Relaxed structures: Sc2ZrIn

In Sc2ZrIn, a fraction x of the Zr atoms was replaced by Hf. Every composition used one cell of 8 atoms with 2 of these sites, and the atoms and the lattice relaxed.

Sc2ZrIn (P4/mmm), relaxed in PBEsol (our DFT code):
{"group": "P4/mmm", "cell": {"a": 3.271, "c": 8.318}, "sites": [["In", "1d", 0.5, 0.5, 0.5], ["Sc", "2g", 0, 0, 0.2559], ["Zr", "1c", 0.5, 0.5, 0]]}

Sc2ZrIn (P4/mmm), relaxed in LDA (VASP):
{"group": "P4/mmm", "cell": {"a": 3.225, "c": 8.253}, "sites": [["In", "1d", 0.5, 0.5, 0.5], ["Sc", "2g", 0, 0, 0.2559], ["Zr", "1c", 0.5, 0.5, 0]]}

Sc2ZrIn (P4/mmm), relaxed in MS-B86bl (VASP):
{"group": "P4/mmm", "cell": {"a": 3.348, "c": 8.367}, "sites": [["In", "1d", 0.5, 0.5, 0.5], ["Sc", "2g", 0, 0, 0.2566], ["Zr", "1c", 0.5, 0.5, 0]]}

Sc2ZrIn (P4/mmm), relaxed in HSE06 (our DFT code):
{"group": "P4/mmm", "cell": {"a": 3.34, "c": 8.313}, "sites": [["In", "1d", 0.5, 0.5, 0.5], ["Sc", "2g", 0, 0, 0.2576], ["Zr", "1c", 0.5, 0.5, 0]]}

Sc2ZrIn (P4/mmm), relaxed in HSE12s (our DFT code):
{"group": "P4/mmm", "cell": {"a": 3.348, "c": 8.33}, "sites": [["In", "1d", 0.5, 0.5, 0.5], ["Sc", "2g", 0, 0, 0.2578], ["Zr", "1c", 0.5, 0.5, 0]]}

Sc4HfZrIn2 (I4/mmm), relaxed in PBEsol (our DFT code):
{"group": "I4/mmm", "cell": {"a": 4.597, "c": 16.744}, "sites": [["Hf", "2a", 0, 0, 0], ["In", "4e", 0, 0, 0.2503], ["Sc", "8g", 0, 0.5, 0.1272], ["Zr", "2b", 0, 0, 0.5]]}

Sc4HfZrIn2 (I4/mmm), relaxed in LDA (VASP):
{"group": "I4/mmm", "cell": {"a": 4.53, "c": 16.614}, "sites": [["Hf", "2a", 0, 0, 0], ["In", "4e", 0, 0, 0.2503], ["Sc", "8g", 0, 0.5, 0.1271], ["Zr", "2b", 0, 0, 0.5]]}

Sc4HfZrIn2 (I4/mmm), relaxed in MS-B86bl (VASP):
{"group": "I4/mmm", "cell": {"a": 4.711, "c": 16.748}, "sites": [["Hf", "2a", 0, 0, 0], ["In", "4e", 0, 0, 0.2502], ["Sc", "8g", 0, 0.5, 0.128], ["Zr", "2b", 0, 0, 0.5]]}

Sc4HfZrIn2 (I4/mmm), relaxed in HSE06 (our DFT code):
{"group": "I4/mmm", "cell": {"a": 4.694, "c": 16.754}, "sites": [["Hf", "2a", 0, 0, 0], ["In", "4e", 0, 0, 0.2503], ["Sc", "8g", 0, 0.5, 0.1284], ["Zr", "2b", 0, 0, 0.5]]}

Sc4HfZrIn2 (I4/mmm), relaxed in HSE12s (our DFT code):
{"group": "I4/mmm", "cell": {"a": 4.708, "c": 16.768}, "sites": [["Hf", "2a", 0, 0, 0], ["In", "4e", 0, 0, 0.2503], ["Sc", "8g", 0, 0.5, 0.1285], ["Zr", "2b", 0, 0, 0.5]]}

Sc2HfIn (P4/mmm), relaxed in r2SCAN (our DFT code):
{"group": "P4/mmm", "cell": {"a": 3.299, "c": 8.376}, "sites": [["Hf", "1c", 0.5, 0.5, 0], ["In", "1d", 0.5, 0.5, 0.5], ["Sc", "2g", 0, 0, 0.2544]]}

Sc2HfIn (P4/mmm), relaxed in HSE06 (our DFT code):
{"group": "P4/mmm", "cell": {"a": 3.299, "c": 8.433}, "sites": [["Hf", "1c", 0.5, 0.5, 0], ["In", "1d", 0.5, 0.5, 0.5], ["Sc", "2g", 0, 0, 0.2556]]}

Sc2HfIn (P4/mmm), relaxed in HSE12s (our DFT code):
{"group": "P4/mmm", "cell": {"a": 3.309, "c": 8.441}, "sites": [["Hf", "1c", 0.5, 0.5, 0], ["In", "1d", 0.5, 0.5, 0.5], ["Sc", "2g", 0, 0, 0.256]]}

Sc2HfIn (P4/mmm), relaxed in LDA (SIESTA):
{"group": "P4/mmm", "cell": {"a": 3.19, "c": 8.294}, "sites": [["Hf", "1c", 0.5, 0.5, 0], ["In", "1d", 0.5, 0.5, 0.5], ["Sc", "2g", 0, 0, 0.2517]]}
